Relaxed structures: FeBi2

Films of FeBi2 with (101) faces were cut to different thicknesses. Each has the bulk's composition, and bare surfaces. The in-plane lattice was held at the bulk's, and all atoms relaxed.

The (101) surface of FeBi2 (I4/mcm), 4.4 Å film, spin-polarized, relaxed in PBEsol:
6
Lattice="5.6214 0.0021 0 -1.3996 5.4444 0 0 0 15.9213" pbc="T T F"
Bi 0.554 2.347 6.522
Fe 3.5 1.674 7.236
Bi 3.569 4.561 7.263
Fe 2.138 2.675 8.685
Bi 0.669 5.233 8.658
Bi 5.084 2.002 9.4

The (101) surface of FeBi2 (I4/mcm), 6.5 Å film, spin-polarized, relaxed in PBEsol:
9
Lattice="5.6214 0.0021 0 -1.3996 5.4444 0 0 0 18.0965" pbc="T T F"
Bi 0.918 2.344 6.656
Bi 3.415 4.449 6.991
Fe 3.553 1.7 7.352
Bi 0.608 5.185 8.422
Fe 2.218 2.847 9.048
Bi 4.884 1.871 9.675
Fe 0.775 3.853 10.745
Bi 3.471 4.405 11.106
Bi 2.056 1.462 11.44

The (101) surface of FeBi2 (I4/mcm), 8.7 Å film, spin-polarized, relaxed in PBEsol:
12
Lattice="5.6214 0.0021 0 -1.3996 5.4444 0 0 0 20.2717" pbc="T T F"
Bi 0.863 2.395 6.605
Bi 3.342 4.49 7.063
Fe 3.45 1.739 7.389
Bi 0.566 5.199 8.556
Fe 2.146 2.762 9.109
Bi 5.061 1.98 9.501
Bi 3.396 4.544 10.771
Fe 0.689 3.759 11.162
Bi 2.269 1.322 11.716
Fe -0.614 4.782 12.882
Bi -0.506 2.031 13.209
Bi 1.972 4.126 13.666

The (101) surface of FeBi2 (I4/mcm), 10.9 Å film, spin-polarized, relaxed in PBEsol:
15
Lattice="5.6214 0.0021 0 -1.3996 5.4444 0 0 0 22.447" pbc="T T F"
Bi 0.872 2.408 6.611
Bi 3.362 4.485 7.074
Fe 3.423 1.759 7.408
Bi 0.582 5.172 8.524
Fe 2.124 2.797 9.17
Bi 5.035 1.984 9.484
Bi 3.475 4.579 10.892
Fe 0.706 3.79 11.223
Bi 2.18 1.223 11.555
Bi 4.9 2.09 12.963
Fe -0.609 4.915 13.277
Bi 2.076 4.014 13.923
Fe 5.083 0.472 15.039
Bi 2.117 1.091 15.373
Bi -0.673 3.606 15.836
